Relaxed structures: Rh2Ni2AsP

In Rh2Ni2AsP, one Rh atom in 8 (next to 1 P) was replaced by Cu, Ir or Pt. All runs used one cell of 24 atoms, in which the atoms and the lattice relaxed.

Rh2Ni2AsP (P4mm), relaxed in PBEsol (Quantum ESPRESSO):
{"group": "P4mm", "cell": {"a": 3.511, "c": 6.0}, "sites": [["As", "1a", 0, 0, 0.736], ["Ni", "2c", 0, 0.5, 0.9998], ["P", "1b", 0.5, 0.5, 0.2356], ["Rh", "1a", 0, 0, 0.3424], ["Rh", "1b", 0.5, 0.5, 0.6095]]}

Rh2Ni2AsP (P4mm), relaxed in rVV10 (our DFT code):
{"group": "P4mm", "cell": {"a": 3.596, "c": 6.083}, "sites": [["As", "1a", 0, 0, 0.7372], ["Ni", "2c", 0, 0.5, 0.0004], ["P", "1b", 0.5, 0.5, 0.2339], ["Rh", "1a", 0, 0, 0.3431], ["Rh", "1b", 0.5, 0.5, 0.608]]}

Rh2Ni2AsP (P4mm), relaxed in TM (VASP):
{"group": "P4mm", "cell": {"a": 3.506, "c": 6.014}, "sites": [["As", "1a", 0, 0, 0.7368], ["Ni", "2c", 0, 0.5, 0.9983], ["P", "1b", 0.5, 0.5, 0.2353], ["Rh", "1a", 0, 0, 0.3425], ["Rh", "1b", 0.5, 0.5, 0.6118]]}

Cu substituting for Rh (next to 1 P) in Rh2Ni2AsP (P4mm), 1 in 8, relaxed in r2SCAN (our DFT code):
{"group": "I4mm", "cell": {"a": 7.089, "c": 11.974}, "sites": [["As", "8c", 0.2456, 0.2456, 0.8808], ["Cu", "2a", 0, 0, 0.4425], ["Ni", "8d", 0, 0.2488, 0.2518], ["Ni", "8d", 0, 0.2516, 0.7496], ["P", "2a", 0, 0, 0.1357], ["P", "2a", 0, 0, 0.6331], ["P", "4b", 0, 0.5, 0.1322], ["Rh", "2a", 0, 0, 0.949], ["Rh", "4b", 0, 0.5, 0.4455], ["Rh", "8c", 0.2444, 0.2444, 0.5774]]}

Cu substituting for Rh (next to 1 P) in Rh2Ni2AsP (P4mm), 1 in 8, relaxed in PBEsol (Quantum ESPRESSO):
{"group": "I4mm", "cell": {"a": 7.036, "c": 12.005}, "sites": [["As", "8c", 0.246, 0.246, 0.8815], ["Cu", "2a", 0, 0, 0.4427], ["Ni", "8d", 0, 0.2488, 0.2514], ["Ni", "8d", 0, 0.2514, 0.7495], ["P", "2a", 0, 0, 0.1345], ["P", "2a", 0, 0, 0.6324], ["P", "4b", 0, 0.5, 0.1317], ["Rh", "2a", 0, 0, 0.9485], ["Rh", "4b", 0, 0.5, 0.4455], ["Rh", "8c", 0.2446, 0.2446, 0.5779]]}

Cu substituting for Rh (next to 1 P) in Rh2Ni2AsP (P4mm), 1 in 8, relaxed in rVV10 (our DFT code):
{"group": "I4mm", "cell": {"a": 7.211, "c": 12.171}, "sites": [["As", "8c", 0.2461, 0.2461, 0.8809], ["Cu", "2a", 0, 0, 0.4441], ["Ni", "8d", 0, 0.2487, 0.2508], ["Ni", "8d", 0, 0.2516, 0.7495], ["P", "2a", 0, 0, 0.1353], ["P", "2a", 0, 0, 0.6336], ["P", "4b", 0, 0.5, 0.1325], ["Rh", "2a", 0, 0, 0.949], ["Rh", "4b", 0, 0.5, 0.4461], ["Rh", "8c", 0.2441, 0.2441, 0.5776]]}

Cu substituting for Rh (next to 1 P) in Rh2Ni2AsP (P4mm), 1 in 8, relaxed in HSE06 (our DFT code):
{"group": "I4mm", "cell": {"a": 7.035, "c": 11.95}, "sites": [["As", "8c", 0.2445, 0.2445, 0.8812], ["Cu", "2a", 0, 0, 0.4418], ["Ni", "8d", 0, 0.2491, 0.2524], ["Ni", "8d", 0, 0.2518, 0.7502], ["P", "2a", 0, 0, 0.1358], ["P", "2a", 0, 0, 0.6338], ["P", "4b", 0, 0.5, 0.1308], ["Rh", "2a", 0, 0, 0.9498], ["Rh", "4b", 0, 0.5, 0.445], ["Rh", "8c", 0.2441, 0.2441, 0.5766]]}

Ir substituting for Rh (next to 1 P) in Rh2Ni2AsP (P4mm), 1 in 8, relaxed in r2SCAN (our DFT code):
{"group": "I4mm", "cell": {"a": 7.082, "c": 11.962}, "sites": [["As", "8c", 0.2496, 0.2496, 0.3814], ["Ir", "2a", 0, 0, 0.4464], ["Ni", "8d", 0, 0.2497, 0.2502], ["Ni", "8d", 0, 0.2502, 0.7501], ["P", "2a", 0, 0, 0.132], ["P", "2a", 0, 0, 0.6342], ["P", "4b", 0, 0.5, 0.133], ["Rh", "2a", 0, 0, 0.9446], ["Rh", "4b", 0, 0.5, 0.4453], ["Rh", "8c", 0.249, 0.249, 0.0783]]}

Ir substituting for Rh (next to 1 P) in Rh2Ni2AsP (P4mm), 1 in 8, relaxed in PBEsol (Quantum ESPRESSO):
{"group": "I4mm", "cell": {"a": 7.033, "c": 11.991}, "sites": [["As", "8c", 0.25, 0.25, 0.382], ["Ir", "2a", 0, 0, 0.4463], ["Ni", "8d", 0, 0.2498, 0.2502], ["Ni", "8d", 0, 0.2502, 0.7498], ["P", "2a", 0, 0, 0.1317], ["P", "2a", 0, 0, 0.6336], ["P", "4b", 0, 0.5, 0.1323], ["Rh", "2a", 0, 0, 0.9446], ["Rh", "4b", 0, 0.5, 0.4451], ["Rh", "8c", 0.2488, 0.2488, 0.0787]]}

Ir substituting for Rh (next to 1 P) in Rh2Ni2AsP (P4mm), 1 in 8, relaxed in rVV10 (our DFT code):
{"group": "I4mm", "cell": {"a": 7.205, "c": 12.153}, "sites": [["As", "8c", 0.2498, 0.2498, 0.3815], ["Ir", "2a", 0, 0, 0.4472], ["Ni", "8d", 0, 0.2497, 0.25], ["Ni", "8d", 0, 0.2502, 0.7494], ["P", "2a", 0, 0, 0.1324], ["P", "2a", 0, 0, 0.6345], ["P", "4b", 0, 0.5, 0.1332], ["Rh", "2a", 0, 0, 0.9451], ["Rh", "4b", 0, 0.5, 0.4457], ["Rh", "8c", 0.2486, 0.2486, 0.0783]]}

Ir substituting for Rh (next to 1 P) in Rh2Ni2AsP (P4mm), 1 in 8, relaxed in TM (VASP):
{"group": "I4mm", "cell": {"a": 7.021, "c": 12.017}, "sites": [["As", "8c", 0.2499, 0.2499, 0.3817], ["Ir", "2a", 0, 0, 0.4449], ["Ni", "8d", 0, 0.2498, 0.2508], ["Ni", "8d", 0, 0.2501, 0.7507], ["P", "2a", 0, 0, 0.1318], ["P", "2a", 0, 0, 0.6334], ["P", "4b", 0, 0.5, 0.1325], ["Rh", "2a", 0, 0, 0.9436], ["Rh", "4b", 0, 0.5, 0.444], ["Rh", "8c", 0.2492, 0.2492, 0.0786]]}

Ir substituting for Rh (next to 1 P) in Rh2Ni2AsP (P4mm), 1 in 8, relaxed in HSE06 (our DFT code):
{"group": "I4mm", "cell": {"a": 7.024, "c": 11.934}, "sites": [["As", "8c", 0.2497, 0.2497, 0.3818], ["Ir", "2a", 0, 0, 0.446], ["Ni", "8d", 0, 0.2498, 0.2506], ["Ni", "8d", 0, 0.2501, 0.7505], ["P", "2a", 0, 0, 0.1314], ["P", "2a", 0, 0, 0.6336], ["P", "4b", 0, 0.5, 0.1324], ["Rh", "2a", 0, 0, 0.9448], ["Rh", "4b", 0, 0.5, 0.4454], ["Rh", "8c", 0.2492, 0.2492, 0.0777]]}

Pt substituting for Rh (next to 1 P) in Rh2Ni2AsP (P4mm), 1 in 8, relaxed in r2SCAN (our DFT code):
{"group": "I4mm", "cell": {"a": 7.109, "c": 11.962}, "sites": [["As", "8c", 0.2464, 0.2464, 0.8808], ["Ni", "8d", 0, 0.2493, 0.2514], ["Ni", "8d", 0, 0.2514, 0.7488], ["P", "2a", 0, 0, 0.1333], ["P", "2a", 0, 0, 0.6376], ["P", "4b", 0, 0.5, 0.132], ["Pt", "2a", 0, 0, 0.4483], ["Rh", "2a", 0, 0, 0.9455], ["Rh", "4b", 0, 0.5, 0.4447], ["Rh", "8c", 0.2485, 0.2485, 0.0779]]}

Pt substituting for Rh (next to 1 P) in Rh2Ni2AsP (P4mm), 1 in 8, relaxed in PBEsol (Quantum ESPRESSO):
{"group": "I4mm", "cell": {"a": 7.056, "c": 11.994}, "sites": [["As", "8c", 0.2463, 0.2463, 0.8815], ["Ni", "8d", 0, 0.2494, 0.2513], ["Ni", "8d", 0, 0.2513, 0.7487], ["P", "2a", 0, 0, 0.1329], ["P", "2a", 0, 0, 0.6366], ["P", "4b", 0, 0.5, 0.1314], ["Pt", "2a", 0, 0, 0.4479], ["Rh", "2a", 0, 0, 0.9457], ["Rh", "4b", 0, 0.5, 0.4446], ["Rh", "8c", 0.2487, 0.2487, 0.0783]]}

Pt substituting for Rh (next to 1 P) in Rh2Ni2AsP (P4mm), 1 in 8, relaxed in rVV10 (our DFT code):
{"group": "I4mm", "cell": {"a": 7.236, "c": 12.152}, "sites": [["As", "8c", 0.246, 0.246, 0.8808], ["Ni", "8d", 0, 0.2494, 0.2513], ["Ni", "8d", 0, 0.2514, 0.748], ["P", "2a", 0, 0, 0.134], ["P", "2a", 0, 0, 0.6378], ["P", "4b", 0, 0.5, 0.1322], ["Pt", "2a", 0, 0, 0.449], ["Rh", "2a", 0, 0, 0.9461], ["Rh", "4b", 0, 0.5, 0.4451], ["Rh", "8c", 0.2479, 0.2479, 0.0781]]}

Pt substituting for Rh (next to 1 P) in Rh2Ni2AsP (P4mm), 1 in 8, relaxed in TM (VASP):
{"group": "I4mm", "cell": {"a": 7.042, "c": 12.02}, "sites": [["As", "8c", 0.2464, 0.2464, 0.8812], ["Ni", "8d", 0, 0.2496, 0.2519], ["Ni", "8d", 0, 0.2511, 0.7495], ["P", "2a", 0, 0, 0.1332], ["P", "2a", 0, 0, 0.6361], ["P", "4b", 0, 0.5, 0.1317], ["Pt", "2a", 0, 0, 0.4461], ["Rh", "2a", 0, 0, 0.9448], ["Rh", "4b", 0, 0.5, 0.4435], ["Rh", "8c", 0.2493, 0.2493, 0.0783]]}

Pt substituting for Rh (next to 1 P) in Rh2Ni2AsP (P4mm), 1 in 8, relaxed in HSE06 (our DFT code):
{"group": "I4mm", "cell": {"a": 7.053, "c": 11.925}, "sites": [["As", "8c", 0.2461, 0.2461, 0.8812], ["Ni", "8d", 0, 0.2495, 0.2519], ["Ni", "8d", 0, 0.2512, 0.7495], ["P", "2a", 0, 0, 0.133], ["P", "2a", 0, 0, 0.6369], ["P", "4b", 0, 0.5, 0.1313], ["Pt", "2a", 0, 0, 0.4472], ["Rh", "2a", 0, 0, 0.9459], ["Rh", "4b", 0, 0.5, 0.4447], ["Rh", "8c", 0.2492, 0.2492, 0.0773]]}
